Ga3BP3As (Amm2)

Ga3BP3As was modelled from Al3BP3Sb (Amm2; itself made from AlP by substitution) by replacing Al by In, then replacing In by Ga, then replacing Sb by As.

Method
Our DFT code relaxed the cell in r2SCAN, with our DFT code's soft PAW datasets, plane waves to 500 eV, Gaussian smearing of 0.02 eV. That geometry also served for the hybrid HSE06 (VASP) and the hybrid HSE12s+SOC (our DFT code). A copy was also relaxed with PBEsol (our DFT code).

Computing times, on virtual CPUs of a shared AMD EPYC server
Method | k-points | One run
r2SCAN (our DFT code) | 6×4×4 | 42 s on 1 CPU
PBEsol (our DFT code) | 6×4×4 | 26 s on 1 CPU
MGGAC (VASP) | 6×4×4 | not given
HSE06 (VASP) | 4×2×2 | not given
HSE12s+SOC (our DFT code) | 4×2×2 | 1.9 min on 2 CPUs
One run is the wall time to compute the 8-atom cell from scratch, at fixed geometry with those k-points, plus any analysis of its bands, orbitals and charges, which differs between methods.

The formation energy's elemental references include orthorhombic P. The hardness isn't simulated, but is estimated as 0.151 times the shear modulus, by Teter's empirical rule. In tests on known covalent crystals, that was typically within 20% of the measured hardness, and at times 50% off. It leaves out the hardening of real samples by alloying, dopants and other defects. HSE12s is a refit of the screened hybrid HSE06, with more exact exchange of half the range.

Structure
The crystal is orthorhombic, Amm2 (No. 38), with a = 3.740 Å, b = 7.459 Å, c = 10.634 Å. Its sites are B 2a (0, 0, 0.4926); Ga 2a (0, 0, 0.9988), 4e (1/2, 0.244, 0.2532); P 2b (1/2, 0, 0.1235), 4d (0, 0.226, 0.3856); As 2b (1/2, 0, 0.6075). B has 2 As at 2.23 and 2 P at 2.03 Å.

Properties
Band gap (eV): r2SCAN gives 1.09, HSE06 gives 1.54, PBEsol gives 0.67, HSE12s+SOC gives 1.47
Formation energy (eV/atom): r2SCAN gives −0.337, PBEsol gives −0.239
Volume per atom (Å³): r2SCAN gives 18.54, PBEsol gives 18.36
Bulk modulus (GPa): PBEsol gives 93
Vickers hardness estimate (GPa): PBEsol gives 9.2
Harmonic-mean electron mass (m_e): r2SCAN gives 0.293, PBEsol gives 0.268

In r2SCAN the gap is indirect.

Stability
At 0 K, r2SCAN finds no imaginary vibration at the zone centre.